Relaxed structures: Pb7S4Se3

In Pb7S4Se3, one Pb atom in 21 (site 7 of 7) was replaced by Sb or Au. All runs used one cell of 42 atoms, in which the atoms and the lattice relaxed.

Pb7S4Se3 (Cm), relaxed in r2SCAN:
{"group": "Cm", "cell": {"a": 7.422, "b": 4.286, "c": 24.625, "beta": 95.79}, "sites": [["Pb", "2a", 0.0004, 0, 0.0015], ["Pb", "2a", 0.0713, 0.5, 0.7141], ["Pb", "2a", 0.1424, 0, 0.4272], ["Pb", "2a", 0.2133, 0.5, 0.14], ["Pb", "2a", 0.2876, 0, 0.863], ["Pb", "2a", 0.3586, 0.5, 0.5759], ["Pb", "2a", 0.4261, 0, 0.2784], ["S", "2a", 0.0698, 0, 0.2093], ["S", "2a", 0.1441, 0.5, 0.9321], ["S", "2a", 0.215, 0, 0.645], ["S", "2a", 0.3569, 0, 0.0707], ["Se", "2a", 0.0005, 0.5, 0.5015], ["Se", "2a", 0.2843, 0.5, 0.3528], ["Se", "2a", 0.4296, 0.5, 0.7885]]}

Pb7S4Se3 (Cm), relaxed in PBEsol:
{"group": "Cm", "cell": {"a": 7.332, "b": 4.235, "c": 24.327, "beta": 95.8}, "sites": [["Pb", "2a", 0.074, 0.5, 0.722], ["Pb", "2a", 0.1413, 0, 0.4239], ["Pb", "2a", 0.2122, 0.5, 0.1367], ["Pb", "2a", 0.2867, 0, 0.8601], ["Pb", "2a", 0.3576, 0.5, 0.5729], ["Pb", "2a", 0.4287, 0, 0.2859], ["Pb", "2a", 0.4995, 0.5, 0.9985], ["S", "2a", 0.1431, 0.5, 0.9293], ["S", "2a", 0.285, 0.5, 0.355], ["S", "2a", 0.3559, 0, 0.0678], ["S", "2a", 0.4303, 0.5, 0.7909], ["Se", "2a", 0.0705, 0, 0.2114], ["Se", "2a", 0.2158, 0, 0.6473], ["Se", "2a", 0.4995, 0, 0.4984]]}

Sb substituting for Pb (site 7 of 7) in Pb7S4Se3 (Cm), 1 in 21, relaxed in r2SCAN:
42
Lattice="-6.4294 3.7445 0.011 6.4013 3.6958 -0.0221 -2.0708 -1.1956 -24.5969" pbc="T T T"
Pb -4.216 2.537 -24.554
Pb 0.05 2.52 -24.569
Pb -2.098 6.24 -24.569
S -2.081 1.186 -22.886
S 2.111 1.316 -22.897
S 0.128 5.045 -22.896
Pb 0.059 0.034 -21.281
Pb 2.183 3.746 -21.292
Sb -2.093 3.763 -20.921
S -3.994 2.665 -19.589
S -0.195 2.653 -19.606
S -2.106 5.961 -19.606
Pb -2.097 1.277 -17.672
Pb -4.248 5.002 -17.672
Pb 0.033 4.99 -17.682
Se -2.111 3.752 -16.075
Se 2.166 3.742 -15.962
Se -6.383 3.765 -15.94
Pb -4.27 2.506 -14.001
Pb 0.042 2.489 -14.006
Pb 4.301 2.504 -14.017
Se -2.111 1.255 -12.292
Se 2.156 1.257 -12.303
Se 0.018 4.981 -12.312
Pb 0.021 0.012 -10.36
Pb -2.132 3.74 -10.351
Pb 2.145 3.724 -10.371
S -4.256 2.514 -8.755
S 0.005 2.488 -8.766
S 4.282 2.472 -8.777
Pb 2.148 1.241 -6.987
Pb -2.128 1.256 -6.976
Pb -0.005 4.968 -6.984
Se -6.418 3.745 -5.207
Se -2.136 3.738 -5.222
Se 2.131 3.722 -5.229
Pb -4.288 2.495 -3.333
Pb -0.003 2.492 -3.344
Pb -2.148 6.208 -3.344
S -0.012 4.964 -1.756
S -2.139 1.249 -1.656
S 2.137 1.235 -1.667

Sb substituting for Pb (site 7 of 7) in Pb7S4Se3 (Cm), 1 in 21, relaxed in PBEsol:
42
Lattice="-6.3567 3.6916 0.0039 6.338 3.6592 -0.0079 -2.0899 -1.2066 -24.0368" pbc="T T T"
Pb -4.213 2.475 -23.981
Pb 0.02 2.463 -23.981
Pb 4.25 2.456 -23.985
S -2.097 1.356 -22.25
S -4.124 4.868 -22.25
S -0.097 4.852 -22.253
Pb 0.018 0.013 -20.686
Sb -2.107 3.691 -20.668
Pb 2.126 3.679 -20.69
S -4.089 2.547 -19.12
S -0.11 2.531 -19.121
S -2.113 6 -19.121
Pb -2.104 1.228 -17.375
Pb 2.118 1.234 -17.379
Pb 0.01 4.913 -17.375
Se -2.107 3.691 -15.662
Se 0.015 0.008 -15.602
Se 2.121 3.679 -15.606
Pb -4.23 2.466 -13.774
Pb 0.009 2.455 -13.779
Pb 4.237 2.45 -13.783
Se -2.108 1.236 -12.008
Se 2.123 1.227 -12.012
Se 0.001 4.908 -12.014
Pb 0.008 0.005 -10.184
Pb -2.117 3.686 -10.186
Pb 2.115 3.674 -10.188
S -4.23 2.466 -8.531
S 0.001 2.455 -8.535
S -2.123 6.135 -8.535
Pb -2.111 1.234 -6.863
Pb 2.12 1.225 -6.867
Pb -0.005 4.905 -6.864
Se 0.005 0.003 -5.056
Se -2.122 3.682 -5.054
Se 2.111 3.673 -5.06
Pb -0.002 2.446 -3.269
Pb 4.224 2.445 -3.273
Pb -4.228 2.467 -3.265
S -2.117 1.232 -1.587
S 2.115 1.221 -1.591
S -0.016 4.899 -1.545

Au substituting for Pb (site 7 of 7) in Pb7S4Se3 (Cm), 1 in 21, relaxed in r2SCAN:
42
Lattice="-6.4153 3.6962 0.06 6.436 3.7321 -0.0271 -1.9789 -1.3527 -24.3264" pbc="T T T"
Pb 0.147 2.406 -24.257
Pb -4.035 2.37 -24.144
Pb -1.921 6.01 -24.143
S -2 0.891 -22.678
S -6.062 1.248 -22.653
S -3.69 4.596 -22.238
Pb 0.11 -0.112 -20.92
Au -2 3.622 -20.899
Pb 2.308 3.662 -20.925
S -0.316 2.645 -19.555
S -4.359 2.278 -19.094
S 4.409 2.636 -19.149
Pb -2.078 1.239 -17.647
Pb 0.036 4.875 -17.644
Pb -4.123 4.841 -17.515
Se 0.049 -0.005 -15.776
Se 2.176 3.667 -15.767
Se -2.216 3.746 -15.685
Pb 0.093 2.42 -13.96
Pb 4.328 2.483 -13.996
Pb -4.265 2.416 -13.936
Se 2.164 1.231 -12.168
Se -2.104 1.218 -12.104
Se 0.038 4.913 -12.101
Pb 0.043 -0.04 -10.327
Pb -2.073 3.662 -10.294
Pb 2.2 3.695 -10.326
S -4.215 2.429 -8.6
S 0.049 2.44 -8.641
S -2.055 6.14 -8.59
Pb -2.069 1.204 -6.917
Pb -4.21 4.886 -6.885
Pb 0.053 4.93 -6.92
Se -6.335 3.632 -5.093
Se -2.04 3.673 -5.133
Se 2.248 3.657 -5.103
Pb 0.085 2.413 -3.268
Pb 4.298 2.481 -3.31
Pb -4.18 2.439 -3.24
S -2.108 1.143 -1.601
S 0.274 4.811 -1.648
S -4.189 4.948 -1.581

Au substituting for Pb (site 7 of 7) in Pb7S4Se3 (Cm), 1 in 21, relaxed in PBEsol:
42
Lattice="-6.3257 3.6465 0.0437 6.3436 3.6775 -0.0175 -1.9977 -1.3123 -24.0457" pbc="T T T"
Pb -4.06 2.34 -23.885
Pb 0.07 2.383 -23.937
Pb -1.952 5.97 -23.884
S -2.002 0.972 -22.391
S 0.257 4.878 -22.379
S -3.723 4.568 -21.993
Pb 0.08 -0.084 -20.681
Au -2.02 3.593 -20.676
Pb 2.225 3.613 -20.679
S -0.322 2.619 -19.348
S 4.306 2.544 -18.952
S -4.268 2.304 -18.924
Pb -2.065 1.214 -17.444
Pb -4.089 4.792 -17.372
Pb 0.032 4.829 -17.443
Se 0.03 -0.008 -15.608
Se 2.136 3.633 -15.602
Se -2.166 3.687 -15.543
Pb -4.213 2.392 -13.792
Pb 0.06 2.403 -13.815
Pb 4.259 2.452 -13.833
Se -2.083 1.211 -11.979
Se 2.126 1.216 -12.019
Se 0.023 4.853 -11.976
Pb 0.03 -0.03 -10.206
Pb -2.069 3.627 -10.181
Pb 2.155 3.645 -10.202
S -4.175 2.404 -8.502
S 0.043 2.413 -8.533
S 4.27 2.421 -8.536
Pb -2.063 1.19 -6.839
Pb -4.172 4.836 -6.817
Pb 0.049 4.857 -6.84
Se -2.035 3.631 -5.05
Se -6.273 3.591 -5.025
Se 2.19 3.62 -5.041
Pb -4.147 2.412 -3.204
Pb 0.05 2.386 -3.224
Pb -2.08 6.081 -3.202
S -2.076 1.158 -1.57
S 0.189 4.775 -1.6
S -4.154 4.866 -1.55
